Computed properties of Cd2MnS3 (P63mc)

Cd2MnS3 was modelled from Cd2ZnS3 (P63mc; itself made from CdS by substitution) by replacing Zn by Mn.

HSE06: hybrid DFT (our DFT code), gave the structure
r2SCAN: meta-GGA DFT (our DFT code), relaxed for itself
PBEsol+U+SOC: plane-wave DFT (VASP; U = 4.5 eV on Mn d, U = 5 eV on Zn d), at the HSE06 geometry

Computing times, on virtual CPUs of a shared AMD EPYC server
Method | k-points | One run
HSE06 (our DFT code) | 4×4×1 | 77 s on 2 CPUs
r2SCAN (our DFT code) | 8×8×2 | 2.2 min on 2 CPUs
PBEsol+U+SOC (VASP) | 8×8×2 | not given
r2SCAN+rVV10 (our DFT code) | 8×8×2 | 49 s on 2 CPUs
SCAN+rVV10 (VASP) | 8×8×2 | not given
r2SCANh (VASP) | 4×4×1 | not given
PBEsol+DMFT (w2dynamics) | 10×10×2 | not given
One run is the wall time to compute the 12-atom cell from scratch, at fixed geometry with those k-points, plus any analysis of its bands, orbitals and charges, which differs between methods. Semilocal runs correct the energies, forces and stresses of HSE06 (our DFT code) for a coarse k-mesh, and a single run's time leaves them out. DMFT's k-points and times are for primitive cells, which can have fewer atoms, and one run covers its bands and all the iterations of its loop.

The formation energy's elemental references include antiferromagnetic fcc Mn and the S8 molecule. The HSE06 k-mesh is coarse, which can put its gap about 0.05 eV off. Bulk Cd2MnS3 was computed with parallel spins. At its relaxed geometry under PBEsol, the lower of two antiparallel starts ends about 140 meV per magnetic atom lower, so the moment, gap and stability given are not the ground state's.

The crystal is hexagonal (P63mc). Its primitive cell in extended XYZ format, in Å:
12
Lattice="4.1237 0 0 -2.0619 3.5712 0 0 0 20.0115" pbc="T T T"
S 2.062 1.19 5.762
S 0 2.381 2.605
S 2.062 1.19 12.61
S 0 2.381 9.185
S 2.062 1.19 19.191
S 0 2.381 15.767
Mn 2.062 1.19 3.316
Mn 0 2.381 13.322
Cd 0 2.381 0.053
Cd 2.062 1.19 10.058
Cd 0 2.381 6.635
Cd 2.062 1.19 16.641

Method | Band gap (eV) | Formation energy (eV/atom) | Spin moment per atom (μB) | Volume per atom (Å³)
HSE06 | 1.94 | −0.913 | 0.83 | 24.56
r2SCAN | 1.07 | −0.913 | 0.83 | 24.31
PBEsol+U+SOC | 1.00 | n/a | 0.83 | n/a

LDA in the program GPAW disagrees on the band gap, giving 0.15 eV. PBEsol in our DFT code disagrees on the formation energy, giving −0.558 eV/atom. Dynamical mean-field theory (PBEsol+DMFT in w2dynamics; U = 6 eV and J = 0.76 eV on Mn d; a static U of 3 eV on S p) describes the paramagnet at 600 K. Such results depend on U and J, and a gap is typically 0.6 eV off. The paramagnet is an insulator, whose gap is set by a wide band with few states. It has a gap of about 1.8 eV and unscreened d moments of up to 4.8 μB.

At 0 K, HSE06 finds no imaginary vibration at the zone centre.